Relaxed structures: V5MoMn4

Films of V5MoMn4 with (101) faces were cut to different thicknesses. Each has the bulk's composition, and bare surfaces. Indices refer to the conventional cell of the ordered crystal (P4/mmm). On the cubic axes of the simpler crystal in which Mn and Mo aren't told apart, (101) is of the type {510}. The in-plane lattice was held at the bulk's, and all atoms relaxed.

The (101) surface of V5MoMn4 (P4/mmm), 5.6 Å film, relaxed in r2SCAN:
20
Lattice="14.8625 0 0 0 2.8923 0 0 0 18.0915" pbc="T T F"
V 8.655 0 6.63
Mn 1.021 1.446 6.745
V 11.436 0 7.265
Mn 3.943 1.446 7.29
Mo 6.919 1.446 7.502
V 14.356 0 7.626
V 2.257 0 8.114
Mn 9.815 1.446 8.138
V 5.04 0 8.646
Mn 12.597 1.446 8.704
V 8.131 0 9.446
Mn 0.574 1.446 9.387
V 10.915 0 9.977
Mn 3.356 1.446 9.953
V 13.677 0 10.465
Mo 6.252 1.446 10.589
V 1.736 0 10.826
Mn 9.228 1.446 10.802
Mn 12.15 1.446 11.346
V 4.516 0 11.461

The (101) surface of V5MoMn4 (P4/mmm), 5.6 Å film, relaxed in PBEsol:
20
Lattice="14.7645 0 0 0 2.8754 0 0 0 18.0915" pbc="T T F"
V 8.601 0 6.653
Mn 1.009 1.438 6.781
V 11.352 0 7.271
Mn 3.922 1.438 7.297
Mo 6.86 1.438 7.514
V 14.243 0 7.632
V 2.25 0 8.122
Mn 9.739 1.438 8.156
V 5.022 0 8.658
Mn 12.519 1.438 8.705
V 8.063 0 9.434
Mn 0.565 1.438 9.386
Mn 3.345 1.438 9.935
V 10.834 0 9.969
V 13.606 0 10.46
Mo 6.224 1.438 10.577
V 1.733 0 10.82
Mn 9.162 1.438 10.795
Mn 12.075 1.438 11.311
V 4.483 0 11.438

The (101) surface of V5MoMn4 (P4/mmm), 8.5 Å film, relaxed in r2SCAN:
30
Lattice="14.8625 0 0 0 2.8923 0 0 0 20.9118" pbc="T T F"
V 8.687 0 6.61
Mn 0.997 1.446 6.726
V 11.431 0 7.278
Mn 3.888 1.446 7.26
Mo 6.922 1.446 7.436
V 14.35 0 7.616
V 2.234 0 8.148
Mn 9.799 1.446 8.194
V 5.02 0 8.61
Mn 12.574 1.446 8.75
V 8.119 0 9.394
Mn 0.524 1.446 9.351
Mn 3.354 1.446 9.923
V 10.928 0 9.971
V 13.735 0 10.456
Mo 6.304 1.446 10.456
V 1.68 0 10.94
Mn 9.253 1.446 10.989
V 4.489 0 11.518
Mn 12.083 1.446 11.561
Mn 0.033 1.446 12.162
V 7.587 0 12.302
Mn 2.809 1.446 12.718
V 10.374 0 12.764
V 13.12 0 13.296
Mo 5.686 1.446 13.476
V 1.176 0 13.634
Mn 8.72 1.446 13.652
Mn 11.611 1.446 14.186
V 3.921 0 14.302

The (101) surface of V5MoMn4 (P4/mmm), 8.5 Å film, relaxed in PBEsol:
30
Lattice="14.7645 0 0 0 2.8754 0 0 0 20.9118" pbc="T T F"
V 8.634 0 6.648
Mn 0.995 1.438 6.765
V 11.359 0 7.294
Mn 3.869 1.438 7.276
Mo 6.863 1.438 7.461
V 14.238 0 7.625
V 2.222 0 8.163
Mn 9.728 1.438 8.223
V 5.004 0 8.634
Mn 12.493 1.438 8.764
V 8.064 0 9.395
Mn 0.518 1.438 9.353
Mn 3.339 1.438 9.915
V 10.853 0 9.982
V 13.644 0 10.456
Mo 6.262 1.438 10.456
V 1.671 0 10.929
Mn 9.186 1.438 10.997
V 4.461 0 11.517
Mn 12.006 1.438 11.559
Mn 0.031 1.438 12.147
V 7.521 0 12.278
V 10.303 0 12.749
Mn 2.797 1.438 12.689
V 13.051 0 13.287
Mo 5.661 1.438 13.451
V 1.165 0 13.618
Mn 8.655 1.438 13.635
Mn 11.53 1.438 14.147
V 3.89 0 14.264
